Crystal record: Ir2NiCu3 (P-3m1)

Ir2NiCu3 was modelled from Pt2NiCu3 (P-3m1; itself made from Cu by substitution) by replacing Pt by Ir.

We optimised the atoms and lattice with plane-wave PBE in VASP, keeping the symmetry. We then ran revTPSS (VASP) on the result. For comparison we relaxed it with the machine-learned potential MACE-MPA-0.

Computing times, on virtual CPUs of a shared server
Method | k-points | One run
PBE (VASP) | 15×15×3 | 5 min on 2 CPUs
revTPSS (VASP) | 15×15×3 | 18 min on 6 CPUs
MACE-MPA-0 | n/a | under 1 s on 1 CPU
One run is the wall time to compute the 6-atom cell from scratch, at fixed geometry with those k-points, plus any analysis of its bands, orbitals and charges, which differs between methods.

The density of states is a broadened average over interpolated bands, and can be 20% or more from the value at the Fermi level itself. The spins were started parallel, and another order may lie lower.

Formation energy (eV/atom): PBE gives 0.049, MACE-MPA-0 gives 0.067
Spin moment per atom (μB): PBE gives 0.19, revTPSS gives 0.22
Volume per atom (Å³): PBE gives 12.93, MACE-MPA-0 gives 12.89
Bulk modulus (GPa): MACE-MPA-0 gives 203
Density of states at E_F (states/eV per atom): PBE gives 1.01, revTPSS gives 0.91

It has no band gap in PBE, and the states at the Fermi level are mainly Ir d and Ni d.

At 0 K, MACE-MPA-0 finds no imaginary vibration at the zone centre. In PBE it is unstable against its elements.

The crystal is trigonal, P-3m1 (No. 164), with a = 2.663 Å, c = 12.636 Å. Its sites are Ni 1b (0, 0, 1/2); Cu 2d (1/3, 2/3, 0.1613), 1a (0, 0, 0); Ir 2d (2/3, 1/3, 0.3347).